Pb3Hg4Se2Te5 (R3m)

Pb3Hg4Se2Te5 was built from Cd3Hg4Se2Te5 (R3m; itself made from HgTe by substitution) by replacing Cd by Pb.

We optimised the atoms and lattice with plane-wave r2SCAN in VASP, keeping the symmetry. We then ran the hybrid HSE06 (VASP) on the result. For comparison we relaxed it with PBEsol (VASP).

Computing times, on virtual CPUs of a shared Intel Xeon server
Method | k-points | One run
r2SCAN (VASP) | 7×7×7 | 6.4 min on 16 CPUs
PBEsol (VASP) | 7×7×7 | 3.5 min on 12 CPUs
HSE06 (VASP) | 4×4×4 | 62 min on 16 CPUs
One run is the wall time to compute the 14-atom cell from scratch, at fixed geometry with those k-points, plus any analysis of its bands, orbitals and charges, which differs between methods.

A machine-learned potential finds that this structure, once disturbed, distorts and gains at least 48 meV per atom. Spin-orbit coupling is left out of the properties listed below, though the crystal holds Hg, Pb and Te.

data_Pb3Hg4Se2Te5
_symmetry_space_group_name_H-M 'R3m'
_symmetry_Int_Tables_number 160
_cell_length_a 4.648
_cell_length_b 4.648
_cell_length_c 86.321
_cell_angle_alpha 90
_cell_angle_beta 90
_cell_angle_gamma 120
loop_
_atom_site_label
_atom_site_fract_x
_atom_site_fract_y
_atom_site_fract_z
Se1 0 0 0.1783
Se2 0 0 0.6066
Pb1 0 0 0.142
Pb2 0 0 0.859
Pb3 0 0 0.2866
Te1 0 0 0.0362
Te2 0 0 0.7469
Te3 0 0 0.4575
Te4 0 0 0.8975
Te5 0 0 0.3252
Hg1 0 0 0.0027
Hg2 0 0 0.7132
Hg3 0 0 0.4237
Hg4 0 0 0.5747

Method | Band gap (eV) | Formation energy (eV/atom) | Volume per atom (Å³) | Harmonic-mean electron mass (m_e)
r2SCAN | 0.30 | −0.260 | 38.46 | 0.067
HSE06 | 0.65 | n/a | n/a | n/a
PBEsol | 0.09 | −0.160 | 37.34 | n/a

In r2SCAN the gap is direct; the valence edge is mainly Te p; the conduction edge is mainly Hg s and Te p.

At 0 K, the machine-learned potential SevenNet-0 finds a vibration that is very soft or unstable.